Relaxed structures: Mg4Zn3O7

A uniaxial stress strained Mg4Zn3O7 along [0001]. Positive strain is tensile. Indices refer to the conventional cell of the ordered crystal (R-3m). On the cubic axes of the simpler crystal in which Mg and Zn aren't told apart, [0001] is of the type <111>. The atoms and the rest of the lattice relaxed, so that the only stress is the imposed one.

Mg4Zn3O7 (R-3m), relaxed in PBEsol (VASP):
{"group": "R-3m", "cell": {"a": 3.003, "c": 51.168}, "sites": [["Mg", "6c", 0, 0, 0.2143], ["Mg", "6c", 0, 0, 0.357], ["O", "3a", 0, 0, 0], ["O", "6c", 0, 0, 0.1422], ["O", "6c", 0, 0, 0.2865], ["O", "6c", 0, 0, 0.4292], ["Zn", "3b", 0, 0, 0.5], ["Zn", "6c", 0, 0, 0.0713]]}

Mg4Zn3O7 (R-3m), +0.75% uniaxial strain along [0001], relaxed in PBEsol (VASP):
{"group": "R-3m", "cell": {"a": 2.998, "c": 51.552}, "sites": [["Mg", "6c", 0, 0, 0.2143], ["Mg", "6c", 0, 0, 0.357], ["O", "3a", 0, 0, 0], ["O", "6c", 0, 0, 0.1421], ["O", "6c", 0, 0, 0.2865], ["O", "6c", 0, 0, 0.4292], ["Zn", "3b", 0, 0, 0.5], ["Zn", "6c", 0, 0, 0.0713]]}

Mg4Zn3O7 (R-3m), +1.5% uniaxial strain along [0001], relaxed in PBEsol (VASP):
{"group": "R-3m", "cell": {"a": 2.993, "c": 51.936}, "sites": [["Mg", "6c", 0, 0, 0.2143], ["Mg", "6c", 0, 0, 0.357], ["O", "3a", 0, 0, 0], ["O", "6c", 0, 0, 0.1421], ["O", "6c", 0, 0, 0.2866], ["O", "6c", 0, 0, 0.4292], ["Zn", "3b", 0, 0, 0.5], ["Zn", "6c", 0, 0, 0.0713]]}

Mg4Zn3O7 (R-3m), +2.25% uniaxial strain along [0001], relaxed in PBEsol (VASP):
{"group": "R-3m", "cell": {"a": 2.988, "c": 52.319}, "sites": [["Mg", "6c", 0, 0, 0.2143], ["Mg", "6c", 0, 0, 0.357], ["O", "3a", 0, 0, 0], ["O", "6c", 0, 0, 0.1421], ["O", "6c", 0, 0, 0.2866], ["O", "6c", 0, 0, 0.4292], ["Zn", "3b", 0, 0, 0.5], ["Zn", "6c", 0, 0, 0.0713]]}

Mg4Zn3O7 (R-3m), +2.25% uniaxial strain along [0001], other dimensions held, relaxed in PBEsol (VASP):
{"group": "R-3m", "cell": {"a": 3.003, "c": 52.319}, "sites": [["Mg", "6c", 0, 0, 0.2143], ["Mg", "6c", 0, 0, 0.357], ["O", "3a", 0, 0, 0], ["O", "6c", 0, 0, 0.1421], ["O", "6c", 0, 0, 0.2865], ["O", "6c", 0, 0, 0.4292], ["Zn", "3b", 0, 0, 0.5], ["Zn", "6c", 0, 0, 0.0713]]}
